Monoclinic CaAlGeO4F from first principles

This crystal was derived from CaAlSiO4F (C2/c) by replacing Si by Ge.

Our DFT code relaxed the cell in HSE06, with our DFT code's soft PAW datasets, plane waves to 420 eV, Gaussian smearing of 0.02 eV, and energies, forces and stresses corrected to twice the k-points along each axis by r2SCAN's change. That geometry also served for mBJ (VASP). A copy was also relaxed with r2SCAN (our DFT code) and the machine-learned potential SevenNet-l3i5.

Computing times, on virtual CPUs of a shared AMD EPYC server
Method | k-points | One run
HSE06 (our DFT code) | 4×4×3 | 47 s on 2 CPUs
r2SCAN (our DFT code) | 5×5×4 | 76 s on 1 CPU
mBJ (VASP) | 5×5×4 | not given
TASK (GPAW) | 5×5×4 | not given
PBE0 (our DFT code) | 3×3×3 | 63 s on 1 CPU
HSE06+BSE (VASP) | 4×4×3 | not given
SevenNet-l3i5 | n/a | under 1 s on 1 CPU
One run is the wall time to compute the 16-atom cell from scratch, at fixed geometry with those k-points, plus any analysis of its bands, orbitals and charges, which differs between methods. Semilocal runs correct the energies, forces and stresses of HSE06 (our DFT code) and PBE0 (our DFT code) for a coarse k-mesh, and a single run's time leaves them out. The time of a method with +BSE in its name includes its semilocal bands and screening, but not the run whose gap it borrows.

Monoclinic, C2/c (No. 15), with a = 6.602 Å, b = 8.688 Å, c = 7.101 Å, β = 115.7°
O 8f (0.100, 0.202, 0.102), 8f (0.298, 0.058, 0.586)
F 4e (0, 0.065, 3/4)
Al 4a (0, 0, 0)
Ge 4e (0, 0.312, 1/4)
Ca 4e (0, 0.667, 1/4)

Ca has 1 F at 2.33 and 6 O at 2.37 to 2.56 Å; Al has 2 F at 1.86 and 4 O at 1.86 to 1.90 Å; Ge has 4 O at 1.75 Å.

Band gap (eV): HSE06 gives 6.17, r2SCAN gives 5.04, mBJ gives 6.67
Formation energy (eV/atom): HSE06 gives −2.823, r2SCAN gives −2.973, SevenNet-l3i5 gives −2.724
Volume per atom (Å³): HSE06 gives 11.47, r2SCAN gives 11.40, SevenNet-l3i5 gives 11.85
Bulk modulus (GPa): HSE06 gives 121, r2SCAN gives 124, SevenNet-l3i5 gives 107
Harmonic-mean electron mass (m_e): HSE06 gives 0.432, r2SCAN gives 0.443, mBJ gives 0.522
Harmonic-mean hole mass (m_e): HSE06 gives 2.39, r2SCAN gives 2.45, mBJ gives 2.84
Shear modulus (GPa): HSE06 gives 68, r2SCAN gives 64, SevenNet-l3i5 gives 60

In HSE06 the gap is direct. Excitons were added by the Bethe-Salpeter equation (HSE06+BSE, in VASP), on PBEsol bands moved rigidly to the gap of HSE06. The equation's k-mesh and limited bands can put its refractive index 5% off, or 10% near the absorption edge. HSE06's gap is often 1 to 3 eV too narrow in a wide-gap crystal, and about 1 eV in a thin film, which puts the excitons too low by as much, and an index up to 15% too high. In HSE06+BSE, the mean refractive index at 589 nm is 1.80.

At 0 K, PBEsol in our DFT code finds no imaginary vibration at the zone centre.